Relaxed structures: Zr6Al2BC

In Zr6Al2BC, every Zr atom was replaced by Mn or Co. Each began in the structure of Zr6Al2BC, and the atoms and the lattice relaxed within its symmetry.

Zr6Al2BC (R-3m), relaxed in r2SCAN (VASP):
{"group": "R-3m", "cell": {"a": 6.456, "c": 31.61}, "sites": [["Al", "3a", 0, 0, 0], ["Al", "3b", 0, 0, 0.5], ["Al", "6c", 0, 0, 0.2497], ["B", "6c", 0, 0, 0.124], ["C", "6c", 0, 0, 0.374], ["Zr", "9d", 0, 0.5, 0.5], ["Zr", "9e", 0, 0.5, 0], ["Zr", "18h", 0.0038, 0.5019, 0.251]]}

Zr6Al2BC (R-3m), relaxed in PBEsol (VASP):
{"group": "R-3m", "cell": {"a": 6.407, "c": 31.366}, "sites": [["Al", "3a", 0, 0, 0], ["Al", "3b", 0, 0, 0.5], ["Al", "6c", 0, 0, 0.2497], ["B", "6c", 0, 0, 0.124], ["C", "6c", 0, 0, 0.374], ["Zr", "9d", 0, 0.5, 0.5], ["Zr", "9e", 0, 0.5, 0], ["Zr", "18h", 0.0043, 0.5021, 0.2511]]}

Mn6Al2BC (R-3m), spin-polarized, relaxed in PBEsol (VASP):
{"group": "R-3m", "cell": {"a": 5.359, "c": 26.515}, "sites": [["Al", "3a", 0, 0, 0], ["Al", "3b", 0, 0, 0.5], ["Al", "6c", 0, 0, 0.2506], ["B", "6c", 0, 0, 0.3769], ["C", "6c", 0, 0, 0.127], ["Mn", "9d", 0, 0.5, 0.5], ["Mn", "9e", 0, 0.5, 0], ["Mn", "18h", 0.0068, 0.5034, 0.7522]]}

Co6Al2BC (R-3m), spin-polarized, relaxed in PBEsol (VASP):
{"group": "R-3m", "cell": {"a": 5.233, "c": 25.653}, "sites": [["Al", "3a", 0, 0, 0], ["Al", "3b", 0, 0, 0.5], ["Al", "6c", 0, 0, 0.2479], ["B", "6c", 0, 0, 0.1241], ["C", "6c", 0, 0, 0.3741], ["Co", "9d", 0, 0.5, 0.5], ["Co", "9e", 0, 0.5, 0], ["Co", "18h", 0.0052, 0.5026, 0.2515]]}
